Computed properties of Mg2CdPd3Zn2 (Immm)

This crystal was built from Mg3Pd3Zn2 (Immm) by replacing 33.3% of the Mg by Cd in an ordered pattern.

Our DFT code relaxed the cell in r2SCAN, with our DFT code's soft PAW datasets, plane waves to 500 eV, Gaussian smearing of 0.1 eV. A copy was also relaxed with the hybrid HSE06 (our DFT code) and PBEsol (our DFT code).

Computing times, on virtual CPUs of a shared AMD EPYC server
Method | k-points | One run
r2SCAN (our DFT code) | 10×10×10 | 2.3 min on 1 CPU
PBEsol (our DFT code) | 10×10×10 | 1.7 min on 1 CPU
r2SCAN+rVV10 (our DFT code) | 10×10×10 | 46 s on 2 CPUs
mBEEF (VASP) | 10×10×10 | not given
HISS (our DFT code) | 8×8×8 | 43 s on 12 CPUs
HSE06 (our DFT code) | 8×8×8 | 56 s on 12 CPUs
One run is the wall time to compute the 8-atom cell from scratch, at fixed geometry with those k-points, plus any analysis of its bands, orbitals and charges, which differs between methods.

HSE06 tends to make a metal's bands too wide and its moments too large, so a GGA is often nearer to measurement. The density of states is a broadened average over interpolated bands, and can be 20% or more from the value at the Fermi level itself.

The crystal is orthorhombic (Immm). Its primitive cell in fractional coordinates:
a, b, c = 3.623, 4.132, 8.79 Å; α, β, γ = 103.6°, 101.89°, 90°
Cd 0 0 0
Mg 0.1244 0.6244 0.2487
Mg 0.8756 0.3756 0.7513
Zn 0.7507 0.7507 0.5013
Zn 0.2493 0.2493 0.4987
Pd 0.5 0.5 0
Pd 0.3645 0.8645 0.7291
Pd 0.6355 0.1355 0.2709

Property | Method and value
Formation energy (eV/atom) | r2SCAN gives −0.523, HSE06 gives −0.628, PBEsol gives −0.512
Volume per atom (Å³) | r2SCAN gives 15.62, HSE06 gives 15.89, PBEsol gives 15.35
Bulk modulus (GPa) | PBEsol gives 113
Density of states within 0.4 eV of E_F (states/eV per atom) | r2SCAN gives 0.24, HSE06 gives 0.22, PBEsol gives 0.25
Shear modulus (GPa) | PBEsol gives 47
Debye temperature from elasticity (K) | PBEsol gives 319

It has no band gap in r2SCAN. It has none in HISS or HSE06 either.

At 0 K, r2SCAN finds no imaginary vibration at the zone centre. Its r2SCAN energy of mixing from Mg3Pd3Zn2 and Cd3Pd3Zn2 in the Immm structure is −18 meV/atom.